Relaxed structures: HgTe

Hydrostatic pressure was applied to HgTe. The atoms and the lattice relaxed at each pressure.

HgTe (F-43m), relaxed in PBE+D3(BJ) (CP2K):
{"group": "F-43m", "cell": {"a": 6.579}, "sites": [["Hg", "4a", 0, 0, 0], ["Te", "4c", 0.25, 0.25, 0.25]]}

HgTe (F-43m), at 2 GPa, relaxed in PBE+D3(BJ) (CP2K):
{"group": "F-43m", "cell": {"a": 6.483}, "sites": [["Hg", "4a", 0, 0, 0], ["Te", "4c", 0.25, 0.25, 0.25]]}

HgTe (F-43m), at 4 GPa, relaxed in PBE+D3(BJ) (CP2K):
{"group": "F-43m", "cell": {"a": 6.406}, "sites": [["Hg", "4a", 0, 0, 0], ["Te", "4c", 0.25, 0.25, 0.25]]}

HgTe (F-43m), at 6 GPa, relaxed in r2SCAN (VASP):
{"group": "F-43m", "cell": {"a": 6.336}, "sites": [["Hg", "4a", 0, 0, 0], ["Te", "4c", 0.25, 0.25, 0.25]]}

HgTe (F-43m), at 6 GPa, relaxed in SCAN (VASP):
{"group": "F-43m", "cell": {"a": 6.259}, "sites": [["Hg", "4a", 0, 0, 0], ["Te", "4c", 0.25, 0.25, 0.25]]}

HgTe (F-43m), at 6 GPa, relaxed in PBE+D3(BJ) (CP2K):
{"group": "F-43m", "cell": {"a": 6.34}, "sites": [["Hg", "4a", 0, 0, 0], ["Te", "4c", 0.25, 0.25, 0.25]]}

HgTe (F-43m), at 8 GPa, relaxed in PBE+D3(BJ) (CP2K):
{"group": "F-43m", "cell": {"a": 6.283}, "sites": [["Hg", "4a", 0, 0, 0], ["Te", "4c", 0.25, 0.25, 0.25]]}
